Relaxed structures: CuCNS

In CuCNS, one Cu atom in 8 was replaced by Ti, V or Bi. All runs used one cell of 32 atoms, in which the atoms and the lattice relaxed.

Ti substituting for Cu in CuCNS (P63mc), 1 in 8, spin-polarized, relaxed in PBEsol (VASP):
{"group": "P3m1", "cell": {"a": 7.537, "c": 10.99}, "sites": [["C", "1a", 0, 0, 0.2951], ["C", "1c", "2/3", "1/3", 0.7782], ["C", "3d", 0.1777, 0.3555, 0.7763], ["C", "3d", 0.5017, 0.0034, 0.2784], ["Cu", "1c", "2/3", "1/3", 0.501], ["Cu", "3d", 0.1703, 0.3406, 0.5], ["Cu", "3d", 0.5005, 0.0009, 0.0016], ["N", "1a", 0, 0, 0.187], ["N", "1c", "2/3", "1/3", 0.6712], ["N", "3d", 0.1737, 0.3475, 0.6694], ["N", "3d", 0.5023, 0.0047, 0.1714], ["S", "1a", 0, 0, 0.4446], ["S", "1c", "2/3", "1/3", 0.9296], ["S", "3d", 0.1727, 0.3453, 0.9293], ["S", "3d", 0.5007, 0.0014, 0.4295], ["Ti", "1a", 0, 0, 0.0067]]}

V substituting for Cu in CuCNS (P63mc), 1 in 8, spin-polarized, relaxed in PBEsol (VASP):
{"group": "P3m1", "cell": {"a": 7.529, "c": 10.951}, "sites": [["C", "1a", 0, 0, 0.2906], ["C", "1c", "2/3", "1/3", 0.7784], ["C", "3d", 0.1747, 0.3495, 0.7778], ["C", "3d", 0.5009, 0.0018, 0.2788], ["Cu", "1c", "2/3", "1/3", 0.5003], ["Cu", "3d", 0.1688, 0.3376, 0.5005], ["Cu", "3d", 0.5006, 0.0011, 0.0009], ["N", "1a", 0, 0, 0.1821], ["N", "1c", "2/3", "1/3", 0.671], ["N", "3d", 0.1727, 0.3455, 0.6704], ["N", "3d", 0.5012, 0.0023, 0.1715], ["S", "1a", 0, 0, 0.4409], ["S", "1c", "2/3", "1/3", 0.9302], ["S", "3d", 0.1709, 0.3418, 0.9304], ["S", "3d", 0.5004, 0.0007, 0.4304], ["V", "1a", 0, 0, 0.0051]]}

V substituting for Cu in CuCNS (P63mc), 1 in 8, spin-polarized, relaxed in r2SCAN (VASP):
{"group": "P3m1", "cell": {"a": 7.58, "c": 11.029}, "sites": [["C", "1a", 0, 0, 0.2965], ["C", "1c", "2/3", "1/3", 0.7771], ["C", "3d", 0.1749, 0.3499, 0.7772], ["C", "3d", 0.5009, 0.0018, 0.2776], ["Cu", "1c", "2/3", "1/3", 0.4998], ["Cu", "3d", 0.1704, 0.3408, 0.5008], ["Cu", "3d", 0.5008, 0.0015, 0.0005], ["N", "1a", 0, 0, 0.1894], ["N", "1c", "2/3", "1/3", 0.671], ["N", "3d", 0.1749, 0.3499, 0.6711], ["N", "3d", 0.5012, 0.0024, 0.1715], ["S", "1a", 0, 0, 0.4452], ["S", "1c", "2/3", "1/3", 0.9276], ["S", "3d", 0.1708, 0.3416, 0.928], ["S", "3d", 0.5005, 0.001, 0.4278], ["V", "1a", 0, 0, 0.0106]]}

Bi substituting for Cu in CuCNS (P63mc), 1 in 8, relaxed in PBEsol (VASP) (doubtful):
32
Lattice="7.5431 0.1064 0.302 -3.6794 6.5608 0.1279 0.4338 0.4627 11.0108" pbc="T T T"
Cu 2.02 5.647 0.382
Bi 1.206 1.731 0.496
Cu 3.744 2.459 0.55
N -1.741 5.67 1.904
N 0.187 3.093 2.209
N 2.048 5.681 2.261
N 4.244 2.591 2.367
C -1.725 5.641 3.085
C 0.06 2.873 3.362
C 2.064 5.753 3.436
C 4.073 2.564 3.531
S -1.752 5.664 4.743
S -0.054 2.549 4.97
S 2.062 5.809 5.103
S 3.757 2.473 5.159
Cu 1.797 1.276 5.316
Cu 0.161 4.695 5.816
Cu 5.646 1.361 5.859
Cu 3.911 4.657 5.926
N 1.463 0.868 7.132
N 5.769 1.406 7.721
N 0.327 4.684 7.687
N 4.053 4.699 7.796
C 1.989 0.837 8.184
C 0.556 4.669 8.842
C 5.796 1.528 8.892
C 4.201 4.837 8.957
S 2.967 1.041 9.49
S 5.903 1.687 10.528
S 0.754 4.692 10.496
S 4.345 5.014 10.604
Cu -1.227 5.895 11.052
